Relaxed structures: SrMoGeO5

One point defect at a time was put into SrMoGeO5: O vacancy (site 1 of 3); Ge vacancy; H interstitial. The perfect cell has 32 atoms. Its lattice was held, and the atoms relaxed.

SrMoGeO5 (C2/c), spin-polarized, relaxed in r2SCAN:
{"group": "C2/c", "cell": {"a": 6.903, "b": 9.216, "c": 7.368, "beta": 113.85}, "sites": [["Ge", "4e", 0, 0.3138, 0.75], ["Mo", "4a", 0, 0, 0], ["O", "4e", 0, 0.055, 0.25], ["O", "8f", 0.1029, 0.2102, 0.6084], ["O", "8f", 0.1878, 0.4332, 0.9154], ["Sr", "4e", 0, 0.331, 0.25]]}

SrMoGeO5 (C2/c), spin-polarized, relaxed in PBEsol:
{"group": "C2/c", "cell": {"a": 6.883, "b": 9.164, "c": 7.323, "beta": 113.9}, "sites": [["Ge", "4e", 0, 0.3132, 0.75], ["Mo", "4a", 0, 0, 0], ["O", "4e", 0, 0.0536, 0.25], ["O", "8f", 0.1051, 0.2089, 0.6071], ["O", "8f", 0.1881, 0.434, 0.9188], ["Sr", "4e", 0, 0.3314, 0.25]]}

SrMoGeO5 (C2/c), spin-polarized, relaxed in r2SCAN+D3(BJ):
{"group": "C2/c", "cell": {"a": 6.872, "b": 9.193, "c": 7.341, "beta": 113.74}, "sites": [["Ge", "4e", 0, 0.3137, 0.75], ["Mo", "4a", 0, 0, 0], ["O", "4e", 0, 0.0564, 0.25], ["O", "8f", 0.1041, 0.21, 0.6087], ["O", "8f", 0.1873, 0.4328, 0.9176], ["Sr", "4e", 0, 0.3316, 0.25]]}

A neutral O vacancy (site 1 of 3) in SrMoGeO5 (C2/c), 32-atom cell, spin-polarized, relaxed in r2SCAN:
31
Lattice="6.9029 0 0.0423 -0.4308 -4.6082 -6.7411 -0.4308 4.6082 -6.7411" pbc="T T T"
O 5.28 -0.55 -11.753
O 2.625 -0.593 -10.661
Mo 4.533 0.019 -10.11
O -0.478 0.601 -9.536
O 4.908 -1.931 -9.377
O 1.462 2.656 -9.356
Ge 3.776 -2.865 -8.4
Sr 0.324 -1.549 -8.421
O 3.776 0.461 -8.4
Ge 0.324 1.706 -8.421
Sr 3.776 3.061 -8.4
O 4.649 -3.982 -7.369
O 2.644 -1.931 -7.423
O 6.089 2.656 -7.444
O 1.127 0.601 -7.306
Mo 3.018 0.019 -6.69
O 1.527 3.987 -6.219
O 4.927 -0.593 -6.139
O -0.041 -2.64 -6.026
O 3.411 1.928 -5.96
Sr 2.237 -3.043 -5.027
Ge 5.717 -1.705 -5.023
O 2.272 -0.55 -5.047
Sr 5.745 1.565 -5.032
Ge 2.266 2.903 -5.036
O 4.571 -2.68 -4.099
O 1.121 1.968 -4.075
O 6.455 -0.622 -3.84
Mo 1.473 -0.006 -3.331
O 3.333 0.626 -2.69
Mo 0.037 -0.006 -0.029

A neutral O vacancy (site 1 of 3) in SrMoGeO5 (C2/c), 32-atom cell, spin-polarized, relaxed in PBEsol:
31
Lattice="6.8833 0 0.0444 -0.4318 -4.582 -6.6986 -0.4318 4.582 -6.6986" pbc="T T T"
O 5.274 -0.532 -11.7
O 2.61 -0.574 -10.586
Mo 4.515 0.02 -10.048
O -0.471 0.588 -9.501
O 4.899 -1.918 -9.339
O 1.47 2.65 -9.301
Sr 0.321 -1.541 -8.368
Ge 0.321 1.694 -8.368
Ge 3.762 -2.845 -8.345
O 3.762 0.445 -8.345
Sr 3.762 3.033 -8.345
O 2.625 -1.918 -7.352
O 6.055 2.65 -7.39
O 4.652 -3.983 -7.334
O 1.112 0.588 -7.234
Mo 3.009 0.02 -6.643
O 1.512 3.974 -6.199
O 4.914 -0.574 -6.105
O -0.034 -2.635 -6.013
O 3.418 1.917 -5.932
Sr 2.217 -3.019 -4.984
Ge 5.702 -1.699 -4.988
O 2.25 -0.532 -4.991
Sr 5.74 1.563 -5.008
Ge 2.254 2.883 -5.004
O 4.539 -2.665 -4.06
O 1.107 1.947 -4.024
O 6.444 -0.608 -3.793
Mo 1.464 -0.008 -3.299
O 3.304 0.599 -2.658
Mo 0.041 -0.008 -0.039

A neutral O vacancy (site 1 of 3) in SrMoGeO5 (C2/c), 32-atom cell, spin-polarized, relaxed in r2SCAN+D3(BJ):
31
Lattice="6.8721 0 0.0473 -0.4338 -4.5963 -6.723 -0.4338 4.5963 -6.723" pbc="T T T"
O 5.246 -0.552 -11.723
O 2.597 -0.594 -10.617
Mo 4.506 0.019 -10.081
O -0.474 0.6 -9.524
O 4.886 -1.925 -9.348
O 1.456 2.649 -9.328
Ge 3.753 -2.856 -8.374
Sr 0.317 -1.544 -8.398
O 3.753 0.465 -8.374
Ge 0.317 1.7 -8.398
Sr 3.753 3.06 -8.374
O 2.62 -1.925 -7.4
O 6.05 2.649 -7.42
O 4.616 -3.967 -7.332
O 1.108 0.6 -7.272
Mo 3 0.019 -6.667
O 1.527 3.972 -6.215
O 4.909 -0.594 -6.131
O -0.038 -2.633 -6.012
O 3.399 1.922 -5.939
Sr 2.222 -3.039 -5.01
Ge 5.688 -1.702 -5.006
O 2.259 -0.552 -5.025
Sr 5.717 1.557 -5.015
Ge 2.252 2.895 -5.02
O 4.541 -2.674 -4.087
O 1.106 1.964 -4.061
O 6.412 -0.624 -3.81
Mo 1.459 -0.005 -3.312
O 3.324 0.629 -2.693
Mo 0.042 -0.005 -0.037

A neutral Ge vacancy in SrMoGeO5 (C2/c), 32-atom cell, spin-polarized, relaxed in r2SCAN:
31
Lattice="6.9029 0 0.0423 -0.4308 -4.6082 -6.7411 -0.4308 4.6082 -6.7411" pbc="T T T"
O 5.206 -0.5 -11.813
O 2.673 -0.593 -10.685
Mo 4.665 0.061 -10.045
O 6.287 0.425 -9.583
O 4.891 -1.945 -9.392
Ge 3.776 -2.876 -8.4
Sr 0.324 -1.558 -8.421
O 3.776 0.452 -8.4
Sr 3.776 3.009 -8.4
O 2.661 -1.945 -7.408
O 6.039 2.874 -7.389
O 4.594 -3.988 -7.295
O 1.265 0.425 -7.217
Mo 2.887 0.061 -6.755
Mo 6.433 4.452 -6.764
O 4.879 -0.593 -6.115
O 1.393 4.02 -6.11
O -0.065 -2.701 -6.022
O 3.353 1.954 -6.02
Ge 5.734 -1.699 -5.059
Sr 2.259 -3.026 -5.022
O 2.345 -0.5 -4.987
Sr 5.723 1.582 -5.036
Ge 2.249 2.91 -4.999
O 1.145 1.908 -4.08
O 4.629 -2.654 -4.039
O 6.59 -0.588 -3.949
Mo 1.55 -0.156 -3.295
O 3.389 0.62 -2.764
O 1.943 -1.734 -2.67
O 0.755 0.582 -1.68

A neutral Ge vacancy in SrMoGeO5 (C2/c), 32-atom cell, spin-polarized, relaxed in PBEsol (doubtful):
31
Lattice="6.8833 0 0.0444 -0.4318 -4.582 -6.6986 -0.4318 4.582 -6.6986" pbc="T T T"
O 5.174 -0.498 -11.74
O 2.653 -0.581 -10.585
Mo 4.644 0.061 -9.989
O -0.613 0.434 -9.562
O 4.891 -1.93 -9.346
Sr 0.321 -1.527 -8.368
Ge 3.762 -2.857 -8.345
O 3.762 0.437 -8.345
Sr 3.762 2.995 -8.345
O 2.633 -1.93 -7.345
O 6.027 2.845 -7.342
O 4.568 -3.973 -7.224
O 1.254 0.434 -7.173
Mo 2.881 0.061 -6.702
Mo 6.424 4.43 -6.725
O 4.872 -0.581 -6.106
O 1.404 4.004 -6.088
O -0.054 -2.697 -5.997
O 3.36 1.938 -5.986
Sr 2.246 -3.008 -4.981
Ge 5.713 -1.692 -5.033
O 2.35 -0.498 -4.951
Sr 5.71 1.574 -5.012
Ge 2.244 2.89 -4.959
O 4.596 -2.644 -4.007
O 1.127 1.885 -4.04
O 6.553 -0.578 -3.904
Mo 1.532 -0.152 -3.268
O 3.388 0.609 -2.769
O 1.929 -1.737 -2.65
O 0.752 0.573 -1.669

A neutral Ge vacancy in SrMoGeO5 (C2/c), 32-atom cell, spin-polarized, relaxed in r2SCAN+D3(BJ):
31
Lattice="6.8721 0 0.0473 -0.4338 -4.5963 -6.723 -0.4338 4.5963 -6.723" pbc="T T T"
O 5.171 -0.507 -11.78
O 2.645 -0.594 -10.638
Mo 4.64 0.062 -10.016
O -0.608 0.44 -9.617
O 4.869 -1.937 -9.363
Ge 3.753 -2.868 -8.374
Sr 0.317 -1.538 -8.398
O 3.753 0.456 -8.374
Sr 3.753 3.002 -8.374
O 2.636 -1.937 -7.385
O 6.015 2.861 -7.375
O 4.563 -3.978 -7.265
O 1.241 0.44 -7.178
Mo 2.865 0.062 -6.733
Mo 6.401 4.438 -6.744
O 4.861 -0.594 -6.111
O 1.392 4.006 -6.102
O -0.067 -2.699 -6.003
O 3.346 1.949 -5.998
Sr 2.237 -3.026 -4.998
Ge 5.7 -1.696 -5.043
O 2.335 -0.507 -4.968
Sr 5.703 1.571 -5.028
Ge 2.239 2.9 -4.983
O 1.134 1.897 -4.069
O 4.593 -2.648 -4.028
O 6.547 -0.59 -3.923
Mo 1.538 -0.159 -3.281
O 3.377 0.618 -2.761
O 1.925 -1.735 -2.651
O 0.751 0.595 -1.675

A neutral H interstitial in SrMoGeO5 (C2/c), 32-atom cell, spin-polarized, relaxed in r2SCAN:
33
Lattice="6.9029 0 0.0423 -0.4308 -4.6082 -6.7411 -0.4308 4.6082 -6.7411" pbc="T T T"
Mo -0.815 0 -13.469
O 5.571 -0.721 -11.547
H -0.47 -0.878 -11.172
O 2.726 -0.614 -10.691
Mo 4.508 0.004 -9.909
O -0.444 0.57 -9.434
O 1.469 2.671 -9.283
O 4.912 -1.96 -9.218
Ge 3.785 -2.924 -8.289
O 3.68 0.605 -8.299
Ge 0.344 1.699 -8.33
Sr 3.777 3.06 -8.289
Sr 0.268 -1.554 -8.233
O 2.618 -1.947 -7.394
O 6.087 2.663 -7.389
O 1.106 0.631 -7.151
O 4.548 -3.991 -7.102
Mo 3.037 -0.049 -6.64
O 4.946 -0.715 -6.109
O 1.537 3.958 -6.133
O 0.013 -2.707 -5.891
O 3.47 1.878 -5.9
Sr 2.341 -3.065 -5
O 2.273 -0.495 -4.953
Sr 5.752 1.431 -4.987
Ge 2.327 2.855 -5.001
Ge 5.749 -1.77 -4.932
O 4.598 -2.673 -3.972
O 1.162 1.965 -4.021
O 6.545 -0.642 -3.84
Mo 1.534 -0.019 -3.272
O 3.43 0.581 -2.678
O 0.723 0.599 -1.697

A neutral H interstitial in SrMoGeO5 (C2/c), 32-atom cell, spin-polarized, relaxed in PBEsol:
33
Lattice="6.8833 0 0.0444 -0.4318 -4.582 -6.6986 -0.4318 4.582 -6.6986" pbc="T T T"
O 5.547 -0.713 -11.484
H -0.443 -0.772 -11.113
O 2.684 -0.602 -10.57
Mo 4.503 0.022 -9.853
O -0.426 0.57 -9.41
O 4.93 -1.921 -9.167
O 1.497 2.663 -9.235
Ge 0.343 1.713 -8.282
Sr 3.771 3.041 -8.275
Ge 3.769 -2.877 -8.24
Sr 0.286 -1.542 -8.186
O 3.721 0.458 -8.236
O 2.588 -1.924 -7.321
O 6.042 2.666 -7.325
O 4.525 -3.979 -7.056
O 1.085 0.633 -7.085
Mo -0.406 -4.567 -6.699
Mo 3.006 -0.012 -6.581
O 4.941 -0.683 -6.086
O 1.497 3.963 -6.083
O 0 -2.713 -5.874
O 3.451 1.876 -5.876
Sr 2.314 -3.054 -4.957
Ge 2.304 2.857 -4.957
Ge 5.725 -1.743 -4.904
O 2.276 -0.588 -4.922
Sr 5.711 1.421 -4.919
O 4.576 -2.692 -3.952
O 1.137 1.928 -3.99
O 6.501 -0.639 -3.767
Mo 1.538 0.009 -3.27
O 3.452 0.605 -2.714
O 0.75 0.468 -1.643

A neutral H interstitial in SrMoGeO5 (C2/c), 32-atom cell, spin-polarized, relaxed in r2SCAN+D3(BJ):
33
Lattice="6.8721 0 0.0473 -0.4338 -4.5963 -6.723 -0.4338 4.5963 -6.723" pbc="T T T"
Mo -0.822 -0.001 -13.431
O 5.541 -0.728 -11.511
H -0.473 -0.883 -11.136
O 2.697 -0.615 -10.651
Mo 4.479 0.006 -9.881
O -0.441 0.571 -9.42
O 1.46 2.666 -9.256
O 4.889 -1.955 -9.192
Ge 3.761 -2.916 -8.266
O 3.658 0.615 -8.275
Ge 0.335 1.696 -8.308
Sr 3.75 3.06 -8.259
Sr 0.255 -1.543 -8.203
O 2.592 -1.941 -7.377
O 6.047 2.656 -7.364
O 4.513 -3.973 -7.066
O 1.089 0.635 -7.119
Mo 3.019 -0.05 -6.622
O 4.928 -0.719 -6.101
O 1.535 3.941 -6.133
O 0.015 -2.703 -5.868
O 3.459 1.872 -5.88
Sr 2.329 -3.064 -4.989
Sr 5.725 1.421 -4.97
Ge 2.313 2.846 -4.988
Ge 5.72 -1.766 -4.911
O 2.256 -0.502 -4.937
O 4.566 -2.664 -3.955
O 1.148 1.958 -4.011
O 6.503 -0.642 -3.809
Mo 1.524 -0.018 -3.262
O 3.422 0.582 -2.683
O 0.724 0.607 -1.688
